Crystal record: CsAuCdTe2 (Cmme)

This crystal was built from CsAuZnTe2 (Cmme) by replacing Zn by Hg, then replacing Hg by Cd.

Method
The geometry is from HSE06 (our DFT code, 420 eV cutoff) under symmetry constraints. Values from r2SCAN (our DFT code), the machine-learned potential MACE-MPA-0 and r2SCAN+rVV10 (our DFT code) follow a separate relaxation.

Computing times, on virtual CPUs of a shared AMD EPYC server
Method | k-points | One run
HSE06 (our DFT code) | 3×3×3 | 69 s on 2 CPUs
r2SCAN (our DFT code) | 4×4×4 | 86 s on 1 CPU
r2SCAN+rVV10 (our DFT code) | 4×4×4 | 54 s on 1 CPU
LMBJ (VASP) | 4×4×4 | not given
r2SCANh (VASP) | 2×2×2 | not given
MACE-MPA-0 | n/a | under 1 s on 1 CPU
One run is the wall time to compute the 10-atom cell from scratch, at fixed geometry with those k-points, plus any analysis of its bands, orbitals and charges, which differs between methods. Semilocal runs correct the energies, forces and stresses of HSE06 (our DFT code) for a coarse k-mesh, and a single run's time leaves them out.

Spin-orbit coupling is left out of the properties listed below, though the crystal holds Te. The HSE06 k-mesh is coarse, which can put its gap about 0.05 eV off.

Structure
data_CsAuCdTe2
_symmetry_space_group_name_H-M 'Cmme'
_symmetry_Int_Tables_number 67
_cell_length_a 7.158
_cell_length_b 15.137
_cell_length_c 7.062
_cell_angle_alpha 90
_cell_angle_beta 90
_cell_angle_gamma 90
loop_
_atom_site_label
_atom_site_fract_x
_atom_site_fract_y
_atom_site_fract_z
Cd1 0.25 0 0
Te1 0 0.6093 0.2179
Cs1 0 0.25 0.2685
Au1 0 0 0.5

Cd has 4 Te at 2.88 Å.

Stability
At 0 K, HSE06 finds no imaginary vibration at the zone centre, though PBEsol in our DFT code finds a vibration that is very soft or unstable.

Properties
Property | Method and value
Band gap (eV) | HSE06 gives 2.56, r2SCAN gives 2.17, r2SCAN+rVV10 gives 2.15
Formation energy (eV/atom) | HSE06 gives −0.717, r2SCAN gives −0.726, MACE-MPA-0 gives −0.633, r2SCAN+rVV10 gives −0.686
Volume per atom (Å³) | HSE06 gives 38.26, r2SCAN gives 37.38, MACE-MPA-0 gives 38.93, r2SCAN+rVV10 gives 35.67
Bulk modulus (GPa) | MACE-MPA-0 gives 16
Harmonic-mean hole mass (m_e) | r2SCAN gives 0.62, r2SCAN+rVV10 gives 0.56
Shear modulus (GPa) | MACE-MPA-0 gives 5

In HSE06 the gap is indirect.